Relaxed structures: GaAl6NP6

In GaAl6NP6, one Al atom in 18 (site 2 of 6) was replaced by Mg, Cd or Hg. All runs used one cell of 42 atoms, in which the atoms and the lattice relaxed.

GaAl6NP6 (Cm), relaxed in r2SCAN+D3(BJ)-ATM+SOC:
{"group": "Cm", "cell": {"a": 16.191, "b": 3.75, "c": 9.179, "beta": 111.52}, "sites": [["Al", "2a", 0.002, 0, 0.0407], ["Al", "2a", 0.0657, 0.5, 0.7235], ["Al", "2a", 0.1205, 0, 0.4049], ["Al", "2a", 0.2219, 0.5, 0.1495], ["Al", "2a", 0.3549, 0.5, 0.5639], ["Al", "2a", 0.4482, 0, 0.2742], ["Ga", "2a", 0.2835, 0, 0.8451], ["N", "2a", 0.0018, 0, 0.2501], ["P", "2a", 0.072, 0.5, 0.9839], ["P", "2a", 0.136, 0, 0.6732], ["P", "2a", 0.2049, 0.5, 0.3916], ["P", "2a", 0.297, 0, 0.1077], ["P", "2a", 0.3635, 0.5, 0.8247], ["P", "2a", 0.428, 0, 0.5172]]}

GaAl6NP6 (Cm), relaxed in HSE06:
{"group": "Cm", "cell": {"a": 16.243, "b": 3.758, "c": 9.205, "beta": 111.54}, "sites": [["Al", "2a", 0.0022, 0, 0.0411], ["Al", "2a", 0.0654, 0.5, 0.7234], ["Al", "2a", 0.1203, 0, 0.4044], ["Al", "2a", 0.222, 0.5, 0.1499], ["Al", "2a", 0.3549, 0.5, 0.5638], ["Al", "2a", 0.4483, 0, 0.2742], ["Ga", "2a", 0.2834, 0, 0.8449], ["N", "2a", 0.0018, 0, 0.25], ["P", "2a", 0.0722, 0.5, 0.9842], ["P", "2a", 0.1356, 0, 0.6727], ["P", "2a", 0.2048, 0.5, 0.3915], ["P", "2a", 0.2971, 0, 0.108], ["P", "2a", 0.3638, 0.5, 0.8248], ["P", "2a", 0.428, 0, 0.5171]]}

Mg substituting for Al (site 2 of 6) in GaAl6NP6 (Cm), 1 in 18, relaxed in r2SCAN:
42
Lattice="3.4427 0 -8.6246 -8.189 5.5874 -0.0055 8.189 5.5874 0.0055" pbc="T T T"
P 2.2 1.86 -8.48
P 2.2 5.59 -8.48
Ga -1.737 3.725 -7.266
Ga 6.451 5.604 -7.296
Ga -1.738 7.433 -7.302
P 5.066 3.725 -7.137
P -3.153 5.579 -7.11
P 5.036 7.459 -7.105
Mg 1.517 9.312 -6.296
Al 1.435 1.848 -6.244
Al 1.435 5.601 -6.244
P 0.068 3.725 -5.778
P 8.194 5.649 -5.769
P 0.005 7.388 -5.775
Al 4.328 3.725 -4.9
Al -3.865 5.575 -4.845
Al 4.324 7.462 -4.84
P 2.96 1.867 -4.469
P 2.96 5.583 -4.469
P 3.012 9.312 -4.357
Al -0.581 3.725 -3.469
Al 7.612 5.599 -3.473
Al -0.577 7.438 -3.478
P 6.166 3.725 -3.416
P -2.023 5.584 -3.345
P 6.166 7.453 -3.339
Al 1.808 1.86 -2.375
Al 1.808 5.59 -2.375
Al 1.82 9.312 -2.344
N 0.849 0.035 -2.172
N 0.831 3.725 -2.155
N 0.849 7.415 -2.172
Al 5.083 3.725 -1.335
Al -3.126 5.581 -1.274
Al 5.063 7.456 -1.268
P -4.508 3.725 -0.874
P 3.692 5.583 -0.924
P -4.497 7.454 -0.93
Al 0.105 3.725 -0.363
Al 8.305 5.587 -0.381
Al 0.116 7.45 -0.387
P -1.2 9.312 -0.007

Mg substituting for Al (site 2 of 6) in GaAl6NP6 (Cm), 1 in 18, relaxed in PBEsol:
42
Lattice="3.4303 0 -8.6198 -8.1637 5.5715 -0.0071 8.1637 5.5715 0.0071" pbc="T T T"
P 2.187 1.854 -8.485
P 2.187 5.575 -8.485
Ga 6.429 5.589 -7.282
Ga -1.735 7.411 -7.289
Ga -1.736 3.714 -7.248
P 5.041 3.714 -7.138
P -3.157 5.563 -7.106
P 5.007 7.437 -7.099
Mg 1.554 9.286 -6.298
Al 1.44 1.839 -6.245
Al 1.44 5.589 -6.245
P 0.074 3.714 -5.774
P 8.179 5.618 -5.765
P 0.015 7.382 -5.772
Al 4.311 3.714 -4.904
Al -3.854 5.561 -4.84
Al 4.31 7.439 -4.833
P 2.947 1.863 -4.453
P 2.947 5.566 -4.453
P 3.004 9.286 -4.325
Al -0.57 3.714 -3.472
Al 7.598 5.582 -3.471
Al -0.566 7.419 -3.479
P 6.15 3.714 -3.424
P -2.011 5.57 -3.348
P 6.152 7.431 -3.341
Al 1.79 1.859 -2.368
Al 1.79 5.57 -2.368
Al 1.791 9.286 -2.325
N 0.857 0.033 -2.173
N 0.839 3.714 -2.157
N 0.857 7.395 -2.173
Al 5.053 3.714 -1.35
Al -3.127 5.563 -1.283
Al 5.036 7.437 -1.276
P -4.51 3.714 -0.862
P 3.668 5.567 -0.916
P -4.496 7.433 -0.923
Al 0.105 3.714 -0.37
Al 8.283 5.574 -0.386
Al 0.12 7.426 -0.393
P -1.2 9.286 -0.027

Mg substituting for Al (site 2 of 6) in GaAl6NP6 (Cm), 1 in 18, relaxed in r2SCAN+D3(BJ)-ATM+SOC:
42
Lattice="3.4295 0 -8.599 -8.1601 5.5667 -0.0064 8.1601 5.5667 0.0064" pbc="T T T"
P 2.19 1.853 -8.457
P 2.19 5.569 -8.457
Ga 6.428 5.583 -7.273
Ga -1.732 7.406 -7.28
Ga -1.732 3.711 -7.242
P 5.044 3.711 -7.116
P -3.145 5.558 -7.089
P 5.015 7.431 -7.083
Mg 1.519 9.278 -6.278
Al 1.432 1.84 -6.227
Al 1.432 5.582 -6.227
P 0.069 3.711 -5.762
P 8.167 5.624 -5.752
P 0.007 7.365 -5.759
Al 4.311 3.711 -4.885
Al -3.852 5.554 -4.831
Al 4.309 7.434 -4.824
P 2.948 1.86 -4.452
P 2.948 5.562 -4.452
P 3 9.278 -4.339
Al -0.578 3.711 -3.461
Al 7.587 5.577 -3.463
Al -0.574 7.411 -3.469
P 6.144 3.711 -3.407
P -2.015 5.564 -3.337
P 6.145 7.425 -3.33
Al 1.799 1.854 -2.367
Al 1.799 5.568 -2.367
Al 1.808 9.278 -2.334
N 0.848 0.033 -2.166
N 0.848 7.389 -2.166
N 0.831 3.711 -2.149
Al 5.063 3.711 -1.332
Al -3.117 5.56 -1.272
Al 5.043 7.429 -1.266
P -4.496 3.711 -0.871
P 3.676 5.562 -0.921
P -4.484 7.427 -0.927
Al 0.105 3.711 -0.362
Al 8.277 5.566 -0.379
Al 0.117 7.423 -0.385
P -1.198 9.278 -0.008

Mg substituting for Al (site 2 of 6) in GaAl6NP6 (Cm), 1 in 18, relaxed in HSE06:
42
Lattice="3.4328 0 -8.6229 -8.1701 5.5918 -0.0073 8.1701 5.5918 0.0073" pbc="T T T"
P 2.19 1.861 -8.484
P 2.19 5.594 -8.484
Ga -1.733 3.728 -7.26
Ga 6.438 5.607 -7.291
Ga -1.732 7.441 -7.298
P 5.046 3.728 -7.136
P -3.152 5.582 -7.109
P 5.018 7.465 -7.102
Mg 1.519 9.32 -6.3
Al 1.436 1.85 -6.244
Al 1.436 5.606 -6.244
P 0.076 3.728 -5.772
P 8.183 5.654 -5.762
P 0.013 7.393 -5.769
Al 4.319 3.728 -4.897
Al -3.855 5.58 -4.843
Al 4.315 7.468 -4.836
P 2.953 1.869 -4.464
P 2.953 5.587 -4.464
P 3 9.32 -4.353
Al -0.579 3.728 -3.466
Al 7.595 5.604 -3.467
Al -0.575 7.443 -3.475
P 6.157 3.728 -3.416
P -2.016 5.589 -3.345
P 6.154 7.459 -3.338
Al 1.797 1.863 -2.373
Al 1.797 5.593 -2.373
Al 1.806 9.32 -2.339
N 0.847 0.036 -2.171
N 0.83 3.728 -2.154
N 0.847 7.42 -2.171
Al 5.067 3.728 -1.341
Al -3.126 5.584 -1.279
Al 5.045 7.463 -1.271
P -4.502 3.728 -0.877
P 3.681 5.587 -0.927
P -4.489 7.461 -0.934
Al 0.102 3.728 -0.367
Al 8.286 5.593 -0.384
Al 0.116 7.454 -0.391
P -1.198 9.32 -0.014

Cd substituting for Al (site 2 of 6) in GaAl6NP6 (Cm), 1 in 18, relaxed in r2SCAN:
42
Lattice="3.4466 0 -8.6257 -8.1965 5.5928 -0.0047 8.1965 5.5928 0.0047" pbc="T T T"
P 2.204 1.861 -8.483
P 2.204 5.596 -8.483
Ga -1.738 3.729 -7.266
Ga 6.446 5.613 -7.303
Ga -1.75 7.437 -7.308
P 5.074 3.729 -7.138
P -3.154 5.579 -7.111
P 5.043 7.47 -7.107
Cd 1.506 9.321 -6.306
Al 1.444 1.854 -6.247
Al 1.444 5.603 -6.247
P 0.071 3.729 -5.777
P 8.181 5.686 -5.765
P -0.015 7.363 -5.77
Al 4.331 3.729 -4.903
Al -3.861 5.584 -4.847
Al 4.336 7.466 -4.843
P 2.966 1.867 -4.47
P 2.966 5.59 -4.47
P 3.038 9.321 -4.34
Al -0.581 3.729 -3.467
Al 7.613 5.607 -3.464
Al -0.583 7.443 -3.469
P 6.175 3.729 -3.422
P -2.023 5.588 -3.341
P 6.174 7.462 -3.336
Al 1.812 1.862 -2.376
Al 1.812 5.595 -2.376
Al 1.823 9.321 -2.339
N 0.851 0.034 -2.171
N 0.834 3.729 -2.154
N 0.851 7.423 -2.171
Al 5.08 3.729 -1.345
Al -3.129 5.585 -1.272
Al 5.067 7.465 -1.267
P -4.509 3.729 -0.872
P 3.698 5.589 -0.926
P -4.499 7.46 -0.931
Al 0.105 3.729 -0.362
Al 8.316 5.595 -0.379
Al 0.12 7.455 -0.384
P -1.202 9.321 -0.032

Cd substituting for Al (site 2 of 6) in GaAl6NP6 (Cm), 1 in 18, relaxed in PBEsol:
42
Lattice="3.4361 0 -8.6136 -8.1739 5.5756 -0.0056 8.1739 5.5756 0.0056" pbc="T T T"
P 2.195 1.854 -8.483
P 2.195 5.58 -8.483
Ga 6.428 5.597 -7.283
Ga -1.746 7.413 -7.289
Ga -1.733 3.717 -7.244
P 5.052 3.717 -7.131
P -3.154 5.562 -7.102
P 5.02 7.448 -7.096
Cd 1.517 9.293 -6.292
Al 1.454 1.844 -6.244
Al 1.454 5.59 -6.244
P 0.08 3.717 -5.77
P 8.171 5.656 -5.758
P -0.003 7.353 -5.764
Al 4.317 3.717 -4.898
Al -3.852 5.566 -4.842
Al 4.322 7.443 -4.836
P 2.955 1.861 -4.449
P 2.955 5.573 -4.449
P 3.022 9.293 -4.322
Al -0.569 3.717 -3.468
Al 7.602 5.589 -3.461
Al -0.572 7.421 -3.466
P 6.163 3.717 -3.423
P -2.012 5.571 -3.344
P 6.162 7.439 -3.339
Al 1.793 1.86 -2.366
Al 1.793 5.575 -2.366
Al 1.796 9.293 -2.324
N 0.858 0.029 -2.17
N 0.843 3.717 -2.155
N 0.858 7.405 -2.17
Al 5.057 3.717 -1.351
Al -3.131 5.566 -1.281
Al 5.043 7.444 -1.276
P -4.511 3.717 -0.865
P 3.676 5.572 -0.918
P -4.498 7.437 -0.924
Al 0.108 3.717 -0.368
Al 8.296 5.576 -0.381
Al 0.122 7.434 -0.387
P -1.208 9.293 -0.027

Cd substituting for Al (site 2 of 6) in GaAl6NP6 (Cm), 1 in 18, relaxed in r2SCAN+D3(BJ)-ATM+SOC:
42
Lattice="3.4334 0 -8.5995 -8.1669 5.5723 -0.0054 8.1669 5.5723 0.0054" pbc="T T T"
P 2.195 1.854 -8.459
P 2.195 5.576 -8.459
Ga 6.423 5.592 -7.279
Ga -1.744 7.41 -7.285
Ga -1.733 3.715 -7.241
P 5.052 3.715 -7.116
P -3.146 5.559 -7.089
P 5.021 7.443 -7.084
Cd 1.505 9.287 -6.286
Al 1.442 1.846 -6.23
Al 1.442 5.583 -6.23
P 0.073 3.715 -5.761
P -0.013 7.339 -5.754
P 8.154 5.663 -5.748
Al 4.315 3.715 -4.888
Al -3.847 5.564 -4.832
Al 4.32 7.438 -4.827
P 2.954 1.86 -4.452
P 2.954 5.57 -4.452
P 3.026 9.287 -4.322
Al -0.578 3.715 -3.459
Al 7.588 5.586 -3.454
Al -0.579 7.416 -3.46
P 6.153 3.715 -3.414
P -2.015 5.568 -3.333
P 6.152 7.434 -3.327
Al 1.802 1.856 -2.367
Al 1.802 5.573 -2.367
Al 1.811 9.287 -2.329
N 0.85 0.032 -2.165
N 0.85 7.397 -2.165
N 0.834 3.715 -2.149
Al 5.06 3.715 -1.342
Al -3.12 5.564 -1.27
Al 5.047 7.438 -1.265
P -4.496 3.715 -0.869
P 3.682 5.569 -0.923
P -4.485 7.433 -0.928
Al 0.106 3.715 -0.361
Al 8.288 5.574 -0.377
Al 0.121 7.428 -0.382
P -1.199 9.287 -0.032

Cd substituting for Al (site 2 of 6) in GaAl6NP6 (Cm), 1 in 18, relaxed in HSE06:
42
Lattice="3.4378 0 -8.6236 -8.1798 5.5976 -0.0063 8.1798 5.5976 0.0063" pbc="T T T"
P 2.196 1.863 -8.486
P 2.196 5.601 -8.486
Ga -1.734 3.732 -7.258
Ga 6.433 5.616 -7.298
Ga -1.746 7.445 -7.304
P 5.055 3.732 -7.137
P -3.153 5.583 -7.11
P 5.027 7.478 -7.104
Cd 1.507 9.329 -6.304
Al 1.445 1.856 -6.247
Al 1.445 5.607 -6.247
P 0.079 3.732 -5.772
P 8.17 5.695 -5.758
P -0.01 7.366 -5.764
Al 4.322 3.732 -4.9
Al -3.853 5.59 -4.846
Al 4.327 7.471 -4.84
P 2.959 1.869 -4.465
P 2.959 5.594 -4.465
P 3.03 9.329 -4.334
Al -0.578 3.732 -3.464
Al 7.6 5.612 -3.459
Al -0.58 7.449 -3.465
P 6.167 3.732 -3.423
P -2.017 5.592 -3.342
P 6.163 7.469 -3.335
Al 1.801 1.865 -2.374
Al 1.801 5.598 -2.374
Al 1.809 9.329 -2.334
N 0.85 0.034 -2.17
N 0.833 3.732 -2.154
N 0.85 7.429 -2.17
Al 5.067 3.732 -1.35
Al -3.129 5.589 -1.277
Al 5.051 7.472 -1.27
P -4.504 3.732 -0.875
P 3.688 5.594 -0.929
P -4.492 7.467 -0.936
Al 0.103 3.732 -0.367
Al 8.3 5.601 -0.381
Al 0.12 7.46 -0.388
P -1.2 9.329 -0.036

Hg substituting for Al (site 2 of 6) in GaAl6NP6 (Cm), 1 in 18, relaxed in r2SCAN:
42
Lattice="3.4472 0 -8.6209 -8.196 5.5935 -0.0039 8.196 5.5935 0.0039" pbc="T T T"
P 2.205 1.86 -8.478
P 2.205 5.598 -8.478
Ga -1.736 3.729 -7.263
Ga 6.444 5.613 -7.297
Ga -1.752 7.439 -7.301
P 5.074 3.729 -7.132
P -3.149 5.579 -7.106
P 5.047 7.473 -7.102
Hg 1.518 9.323 -6.319
Al 1.445 1.851 -6.243
Al 1.445 5.607 -6.243
P 0.075 3.729 -5.775
P 8.184 5.681 -5.762
P -0.012 7.37 -5.766
Al 4.329 3.729 -4.898
Al -3.86 5.585 -4.846
Al 4.336 7.467 -4.842
P 2.966 1.866 -4.466
P 2.966 5.593 -4.466
P 3.035 9.323 -4.34
Al -0.581 3.729 -3.466
Al 7.612 5.607 -3.461
Al -0.584 7.445 -3.464
P 6.175 3.729 -3.417
P -2.021 5.589 -3.342
P 6.175 7.463 -3.338
Al 1.811 1.863 -2.374
Al 1.811 5.595 -2.374
Al 1.82 9.323 -2.337
N 0.85 0.031 -2.168
N 0.834 3.729 -2.152
N 0.85 7.427 -2.168
Al 5.07 3.729 -1.344
Al -3.128 5.587 -1.273
Al 5.068 7.465 -1.269
P -4.506 3.729 -0.876
P 3.696 5.592 -0.924
P -4.5 7.459 -0.928
Al 0.105 3.729 -0.36
Al 8.318 5.598 -0.375
Al 0.122 7.454 -0.379
P -1.208 9.323 -0.036

Hg substituting for Al (site 2 of 6) in GaAl6NP6 (Cm), 1 in 18, relaxed in PBEsol:
42
Lattice="3.4374 0 -8.6099 -8.1757 5.5756 -0.0051 8.1757 5.5756 0.0051" pbc="T T T"
P 2.196 1.853 -8.481
P 2.196 5.581 -8.481
Ga 6.427 5.597 -7.278
Ga -1.748 7.413 -7.283
Ga -1.729 3.717 -7.243
P 5.053 3.717 -7.125
P -3.151 5.56 -7.098
P 5.025 7.45 -7.093
Hg 1.525 9.293 -6.303
Al 1.457 1.841 -6.241
Al 1.457 5.593 -6.241
P 0.085 3.717 -5.769
P 8.174 5.653 -5.756
P -0.002 7.357 -5.761
Al 4.316 3.717 -4.892
Al -3.852 5.566 -4.842
Al 4.324 7.443 -4.837
P 2.957 1.859 -4.444
P 2.957 5.575 -4.444
P 3.02 9.293 -4.323
Al -0.568 3.717 -3.467
Al 7.602 5.588 -3.457
Al -0.574 7.421 -3.462
P 6.165 3.717 -3.419
P -2.011 5.57 -3.345
P 6.165 7.44 -3.34
Al 1.792 1.859 -2.363
Al 1.792 5.575 -2.363
Al 1.795 9.293 -2.323
N 0.857 0.027 -2.167
N 0.843 3.717 -2.153
N 0.857 7.407 -2.167
Al 5.049 3.717 -1.351
Al -3.131 5.567 -1.283
Al 5.044 7.443 -1.278
P -4.509 3.717 -0.869
P 3.675 5.574 -0.916
P -4.5 7.435 -0.922
Al 0.107 3.717 -0.366
Al 8.3 5.577 -0.378
Al 0.125 7.433 -0.383
P -1.215 9.293 -0.03

Hg substituting for Al (site 2 of 6) in GaAl6NP6 (Cm), 1 in 18, relaxed in r2SCAN+D3(BJ)-ATM+SOC:
42
Lattice="3.4328 0 -8.5918 -8.1644 5.5743 -0.0049 8.1644 5.5743 0.0049" pbc="T T T"
P 2.195 1.853 -8.451
P 2.195 5.579 -8.451
Ga 6.42 5.592 -7.27
Ga -1.744 7.415 -7.275
Ga -1.728 3.716 -7.238
P 5.051 3.716 -7.106
P -3.138 5.56 -7.082
P 5.027 7.447 -7.077
Hg 1.51 9.291 -6.297
Al 1.44 1.844 -6.223
Al 1.44 5.589 -6.223
P 0.077 3.716 -5.758
P 8.158 5.654 -5.744
P -0.006 7.353 -5.748
Al 4.311 3.716 -4.879
Al -3.846 5.566 -4.831
Al 4.318 7.441 -4.826
P 2.953 1.859 -4.447
P 2.953 5.574 -4.447
P 3.017 9.291 -4.327
Al -0.577 3.716 -3.457
Al 7.584 5.586 -3.45
Al -0.581 7.421 -3.455
P 6.152 3.716 -3.405
P -2.012 5.57 -3.334
P 6.152 7.437 -3.329
Al 1.801 1.857 -2.364
Al 1.801 5.576 -2.364
Al 1.807 9.291 -2.328
N 0.848 0.028 -2.161
N 0.848 7.405 -2.161
N 0.833 3.716 -2.146
Al 5.049 3.716 -1.339
Al -3.118 5.568 -1.271
Al 5.047 7.439 -1.266
P -4.491 3.716 -0.876
P 3.68 5.573 -0.92
P -4.485 7.434 -0.925
Al 0.105 3.716 -0.359
Al 8.287 5.578 -0.371
Al 0.123 7.429 -0.376
P -1.206 9.291 -0.029

Hg substituting for Al (site 2 of 6) in GaAl6NP6 (Cm), 1 in 18, relaxed in HSE06:
42
Lattice="3.44 0 -8.618 -8.1821 5.5971 -0.0053 8.1821 5.5971 0.0053" pbc="T T T"
P 2.198 1.861 -8.48
P 2.198 5.602 -8.48
Ga -1.73 3.731 -7.256
Ga 6.434 5.614 -7.292
Ga -1.748 7.446 -7.297
P 5.057 3.731 -7.13
P -3.148 5.581 -7.105
P 5.035 7.479 -7.1
Hg 1.52 9.329 -6.313
Al 1.446 1.853 -6.242
Al 1.446 5.61 -6.242
P 0.083 3.731 -5.77
P 8.176 5.687 -5.754
P -0.006 7.373 -5.759
Al 4.32 3.731 -4.894
Al -3.854 5.59 -4.846
Al 4.328 7.47 -4.841
P 2.961 1.867 -4.461
P 2.961 5.596 -4.461
P 3.028 9.329 -4.335
Al -0.577 3.731 -3.464
Al 7.6 5.61 -3.455
Al -0.582 7.45 -3.46
P 6.167 3.731 -3.417
P -2.015 5.592 -3.342
P 6.167 7.468 -3.337
Al 1.801 1.865 -2.372
Al 1.801 5.598 -2.372
Al 1.808 9.329 -2.332
N 0.848 0.03 -2.166
N 0.833 3.731 -2.152
N 0.848 7.433 -2.166
Al 5.06 3.731 -1.349
Al -3.128 5.59 -1.278
Al 5.055 7.47 -1.272
P -4.501 3.731 -0.88
P 3.688 5.595 -0.928
P -4.494 7.465 -0.933
Al 0.102 3.731 -0.365
Al 8.304 5.602 -0.377
Al 0.122 7.458 -0.382
P -1.207 9.329 -0.034
